Relaxed structures: HfRu2NiSi4

A uniaxial stress strained HfRu2NiSi4 along [001]. Positive strain is tensile. Indices refer to the conventional cell of the ordered crystal (Pm). The atoms and the rest of the lattice relaxed, so that the only stress is the imposed one.

HfRu2NiSi4 (Pm), -0.5% uniaxial strain along [001], relaxed in r2SCAN (VASP):
{"group": "Pm", "cell": {"a": 6.054, "b": 3.077, "c": 6.157, "beta": 91.74}, "sites": [["Hf", "1a", 0.2117, 0, 0.0202], ["Ni", "1b", 0.6938, 0.5, 0.5158], ["Ru", "1a", 0.2976, 0, 0.4776], ["Ru", "1b", 0.7975, 0.5, 0.9792], ["Si", "1a", 0.6221, 0, 0.237], ["Si", "1a", 0.9289, 0, 0.6721], ["Si", "1b", 0.0159, 0.5, 0.3365], ["Si", "1b", 0.4326, 0.5, 0.7616]]}

HfRu2NiSi4 (Pm), -0.5% uniaxial strain along [001], relaxed in PBEsol (VASP):
{"group": "Pm", "cell": {"a": 5.992, "b": 3.041, "c": 6.197, "beta": 91.99}, "sites": [["Hf", "1a", 0.215, 0, 0.0229], ["Ni", "1b", 0.6936, 0.5, 0.5184], ["Ru", "1a", 0.2982, 0, 0.4757], ["Ru", "1b", 0.7942, 0.5, 0.9768], ["Si", "1a", 0.6235, 0, 0.238], ["Si", "1a", 0.9331, 0, 0.6756], ["Si", "1b", 0.0132, 0.5, 0.3331], ["Si", "1b", 0.4293, 0.5, 0.7595]]}

HfRu2NiSi4 (Pm), +0.5% uniaxial strain along [001], relaxed in r2SCAN (VASP):
{"group": "Pm", "cell": {"a": 6.011, "b": 3.071, "c": 6.219, "beta": 91.75}, "sites": [["Hf", "1a", 0.2141, 0, 0.0207], ["Ni", "1b", 0.6947, 0.5, 0.5175], ["Ru", "1a", 0.298, 0, 0.4773], ["Ru", "1b", 0.794, 0.5, 0.9786], ["Si", "1a", 0.624, 0, 0.2389], ["Si", "1a", 0.93, 0, 0.6735], ["Si", "1b", 0.0154, 0.5, 0.335], ["Si", "1b", 0.4298, 0.5, 0.7586]]}

HfRu2NiSi4 (Pm), +0.5% uniaxial strain along [001], relaxed in PBEsol (VASP):
{"group": "Pm", "cell": {"a": 5.95, "b": 3.035, "c": 6.26, "beta": 91.95}, "sites": [["Hf", "1a", 0.2175, 0, 0.0232], ["Ni", "1b", 0.6946, 0.5, 0.5196], ["Ru", "1a", 0.2984, 0, 0.4755], ["Ru", "1b", 0.7906, 0.5, 0.9764], ["Si", "1a", 0.6249, 0, 0.2398], ["Si", "1a", 0.9339, 0, 0.6773], ["Si", "1b", 0.0131, 0.5, 0.3314], ["Si", "1b", 0.4269, 0.5, 0.7567]]}

HfRu2NiSi4 (Pm), +1% uniaxial strain along [001], relaxed in r2SCAN (VASP):
{"group": "Pm", "cell": {"a": 5.99, "b": 3.068, "c": 6.25, "beta": 91.75}, "sites": [["Hf", "1a", 0.2153, 0, 0.0209], ["Ni", "1b", 0.6951, 0.5, 0.5182], ["Ru", "1a", 0.2981, 0, 0.4772], ["Ru", "1b", 0.7924, 0.5, 0.9783], ["Si", "1a", 0.6248, 0, 0.2397], ["Si", "1a", 0.9305, 0, 0.6742], ["Si", "1b", 0.0152, 0.5, 0.3342], ["Si", "1b", 0.4286, 0.5, 0.7573]]}

HfRu2NiSi4 (Pm), +1% uniaxial strain along [001], relaxed in PBEsol (VASP):
{"group": "Pm", "cell": {"a": 5.93, "b": 3.032, "c": 6.291, "beta": 91.91}, "sites": [["Hf", "1a", 0.2187, 0, 0.0233], ["Ni", "1b", 0.6951, 0.5, 0.52], ["Ru", "1a", 0.2986, 0, 0.4755], ["Ru", "1b", 0.7889, 0.5, 0.9763], ["Si", "1a", 0.6255, 0, 0.2406], ["Si", "1a", 0.9342, 0, 0.6782], ["Si", "1b", 0.0132, 0.5, 0.3306], ["Si", "1b", 0.4258, 0.5, 0.7554]]}

HfRu2NiSi4 (Pm), +1% uniaxial strain along [001], other dimensions held, relaxed in r2SCAN (VASP):
{"group": "Pm", "cell": {"a": 6.033, "b": 3.074, "c": 6.25, "beta": 91.79}, "sites": [["Hf", "1a", 0.2138, 0, 0.0203], ["Ni", "1b", 0.6952, 0.5, 0.5177], ["Ru", "1a", 0.298, 0, 0.4768], ["Ru", "1b", 0.7943, 0.5, 0.9794], ["Si", "1a", 0.6236, 0, 0.2389], ["Si", "1a", 0.9299, 0, 0.6739], ["Si", "1b", 0.0155, 0.5, 0.3352], ["Si", "1b", 0.4298, 0.5, 0.7579]]}

HfRu2NiSi4 (Pm), +1% uniaxial strain along [001], other dimensions held, relaxed in PBEsol (VASP):
{"group": "Pm", "cell": {"a": 5.971, "b": 3.038, "c": 6.291, "beta": 91.98}, "sites": [["Hf", "1a", 0.2174, 0, 0.0229], ["Ni", "1b", 0.695, 0.5, 0.5197], ["Ru", "1a", 0.2984, 0, 0.4751], ["Ru", "1b", 0.7908, 0.5, 0.9771], ["Si", "1a", 0.6246, 0, 0.2399], ["Si", "1a", 0.9337, 0, 0.6777], ["Si", "1b", 0.0132, 0.5, 0.3315], ["Si", "1b", 0.4269, 0.5, 0.756]]}
